Relaxed structures: Sb

The outermost plane of Sb on both faces of a (11-20) film of Sb was replaced by Ge, As or Bi. The film has 10 atoms in its cell. They relaxed, at the in-plane lattice that an earlier step gave it.

A (11-20) film of Sb, about 11 Å thick, relaxed in PBE (VASP):
10
Lattice="6.3405 0.0005 0 -0.2923 4.5762 0 0 0 21.7583" pbc="T T F"
Sb 1.387 0.07 6.66
Sb 4.661 4.507 6.66
Sb 4.506 2.25 8.612
Sb 1.542 2.327 8.612
Sb 1.38 0.088 10.879
Sb 4.668 4.489 10.879
Sb 4.506 2.25 13.146
Sb 1.542 2.327 13.146
Sb 1.387 0.07 15.098
Sb 4.661 4.507 15.098

A (11-20) film of Sb, about 11 Å thick, with Ge for the outermost Sb, relaxed in PBE (VASP):
10
Lattice="6.3405 0.0005 0 -0.2923 4.5762 0 0 0 21.4424" pbc="T T F"
Ge 5.079 0.248 6.837
Ge 0.969 4.328 6.837
Sb 1.587 1.968 8.417
Sb 4.462 2.609 8.417
Sb 1.451 0.169 10.721
Sb 4.597 4.407 10.721
Sb 1.587 1.968 13.026
Sb 4.462 2.609 13.026
Ge 5.079 0.248 14.605
Ge 0.969 4.328 14.605

A (11-20) film of Sb, about 11 Å thick, with As for the outermost Sb, relaxed in PBE (VASP):
10
Lattice="6.3405 0.0005 0 -0.2923 4.5762 0 0 0 21.4424" pbc="T T F"
As 1.173 0.054 6.754
As 4.875 4.523 6.754
Sb 1.54 2.3 8.437
Sb 4.508 2.277 8.437
Sb 1.386 0.128 10.721
Sb 4.662 4.449 10.721
Sb 1.54 2.3 13.006
Sb 4.508 2.277 13.006
As 1.173 0.054 14.688
As 4.875 4.523 14.688

A (11-20) film of Sb, about 11 Å thick, with Bi for the outermost Sb, relaxed in PBE (VASP):
10
Lattice="6.3405 0.0005 0 -0.2923 4.5762 0 0 0 21.4424" pbc="T T F"
Bi 1.47 0.078 6.422
Bi 4.578 4.499 6.422
Sb 4.505 2.244 8.487
Sb 1.543 2.333 8.487
Sb 1.391 0.081 10.721
Sb 4.657 4.496 10.721
Sb 4.505 2.244 12.956
Sb 1.543 2.333 12.956
Bi 1.47 0.078 15.02
Bi 4.578 4.499 15.02
